Computed properties of Sr2HfZrS2O4 (I4/m)

This crystal was built from Sr2HfTiO6 (I4/m; itself made from SrTiO3 by substitution) by replacing Ti by Zr, then replacing 33.3% of the O by S in an ordered pattern.

Structure relaxed by LDA in the program Quantum ESPRESSO. Also run on that structure: BLYP (VASP). Relaxed separately: the machine-learned potential MACE-MPA-0.

Computing times, on virtual CPUs of a shared server
Method | k-points | One run
LDA (Quantum ESPRESSO) | 6×6×6 | 2.4 min on 6 CPUs
BLYP (VASP) | 6×6×6 | not given
MACE-MPA-0 | n/a | under 1 s on 1 CPU
One run is the wall time to compute the 10-atom cell from scratch, at fixed geometry with those k-points, plus any analysis of its bands, orbitals and charges, which differs between methods.

A machine-learned potential finds that this structure, once disturbed, distorts and gains at least 82 meV per atom. The formation energy's elemental references include the S8 molecule.

data_Sr2HfZrS2O4
_symmetry_space_group_name_H-M 'I4/m'
_symmetry_Int_Tables_number 87
_cell_length_a 5.712
_cell_length_b 5.712
_cell_length_c 9.998
_cell_angle_alpha 90
_cell_angle_beta 90
_cell_angle_gamma 90
loop_
_atom_site_label
_atom_site_fract_x
_atom_site_fract_y
_atom_site_fract_z
O1 0.1958 0.3057 0
S1 0 0 0.251
Zr1 0 0 0
Sr1 0 0.5 0.25
Hf1 0 0 0.5

Sr has 4 S at 2.86 Å; Hf has 4 O at 2.06 and 2 S at 2.49 Å; Zr has 4 O at 2.07 and 2 S at 2.51 Å.

Band gap (eV): LDA gives 2.56, BLYP gives 2.67
Formation energy (eV/atom): LDA gives −3.023, MACE-MPA-0 gives −2.814
Volume per atom (Å³): LDA gives 16.31, MACE-MPA-0 gives 17.08
Harmonic-mean electron mass (m_e): BLYP gives 0.582

In LDA the gap is nearly direct; the valence edge is mainly O p; the conduction edge is mainly Zr d and Hf d.

At 0 K, MACE-MPA-0 finds it unstable, with imaginary vibration at the zone centre (down to 135i cm⁻¹).